Computed properties of ZrSnPtSeS5 (Cm)

This crystal was built from ZrSnPtS6 (Cm; itself made from SnS2 by substitution) by replacing 16.7% of the S by Se in an ordered pattern.

How was it computed?
The geometry is from r2SCAN+rVV10 (VASP, 450 eV cutoff) under symmetry constraints. Single-point runs followed with the hybrid HSE06 (VASP). Values from rev-vdW-DF2 (VASP) follow a separate relaxation.

Computing times, on virtual CPUs of a shared Intel Xeon server
Method | k-points | One run
r2SCAN+rVV10 (VASP) | 8×5×8 | 3.5 min on 8 CPUs
rev-vdW-DF2 (VASP) | 8×5×8 | 3.1 min on 6 CPUs
MS1 (VASP) | 8×5×8 | 7.2 min on 2 CPUs
HSE06 (VASP) | 4×3×4 | 8 min on 16 CPUs
One run is the wall time to compute the 9-atom cell from scratch, at fixed geometry with those k-points, plus any analysis of its bands, orbitals and charges, which differs between methods.

Spin-orbit coupling is left out of the properties listed below, though the crystal holds Pt. The formation energy's elemental references include the S8 molecule.

Where are the atoms?
The crystal is monoclinic (Cm). Its primitive cell in POSCAR format:
ZrSnPtSeS5
1.0
0 3.659 0
0.0526 0 5.9319
9.18 -1.8295 0.0804
Se S Zr Sn Pt
1 5 1 1 1
Direct
0.4504 0.2688 0.9008
0.8949 0.736 0.7897
0.7799 0.2351 0.5598
0.2214 0.748 0.4427
0.1012 0.2351 0.2024
0.5464 0.7882 0.0928
0.3422 0.9846 0.6844
0.6671 0.9987 0.3343
0.9965 0.0055 0.993

Zr has 5 S at 2.53 to 2.65 and 1 Se at 2.63 Å; Sn has 6 S at 2.52 to 2.59 Å; Pt has 4 S at 2.38 to 2.48 and 2 Se at 2.54 Å.

What does the calculation predict?
Property | r2SCAN+rVV10 | HSE06 | rev-vdW-DF2
Band gap (eV) | 1.31 | 1.82 | 0.97
Formation energy (eV/atom) | −0.925 | n/a | −0.839
Volume per atom (Å³) | 22.14 | n/a | 21.83
Harmonic-mean electron mass (m_e) | 0.893 | n/a | 0.809
Harmonic-mean hole mass (m_e) | 1.23 | n/a | 0.71

In r2SCAN+rVV10 the gap is indirect; the valence edge is mainly S p; the conduction edge is mainly Pt d and S p.